Monoclinic W2Ti2S3Se5 from first principles

W2Ti2S3Se5 was built from W2Mo2S3Se5 (Pm; itself made from WSe2 by substitution) by replacing Mo by Ti.

Method
GPAW relaxed the cell in PBE+D3(BJ), with GPAW's PBE PAW data sets, plane waves to 550 eV, Gaussian smearing of 0.1 eV, D3(BJ) dispersion.

Computing times, on virtual CPUs of a shared server
Method | k-points | One run
PBE+D3(BJ) (GPAW) | 6×10×3 | 2.6 min on 8 CPUs
One run is the wall time to compute the 12-atom cell from scratch, at fixed geometry with those k-points, plus any analysis of its bands, orbitals and charges, which differs between methods.

The density of states is a broadened average over interpolated bands, and can be 20% or more from the value at the Fermi level itself. The formation energy's elemental references include the S8 molecule.

Structure
The crystal is monoclinic (Pm). Its primitive cell in extended XYZ format, in Å:
12
Lattice="5.7526 0 -0.03 0 3.2756 0 -0.1582 0 12.3591" pbc="T T T"
S 1.816 1.638 1.564
S 0.888 0 7.766
S 3.774 1.638 10.726
Se 1.821 1.638 4.71
Se 0.897 0 11.011
Se 4.698 0 1.317
Se 3.779 1.638 7.602
Se 4.708 0 4.701
Ti 1.769 1.638 9.268
Ti 3.792 1.638 3.011
W 0.847 0 3.034
W 4.779 0 9.266

Properties
Method | Formation energy (eV/atom) | Volume per atom (Å³) | Density of states within 0.4 eV of E_F (states/eV per atom)
PBE+D3(BJ) | −0.848 | 19.41 | 0.56

It has no band gap in PBE+D3(BJ), and the states at the Fermi level are mainly W d and Ti d.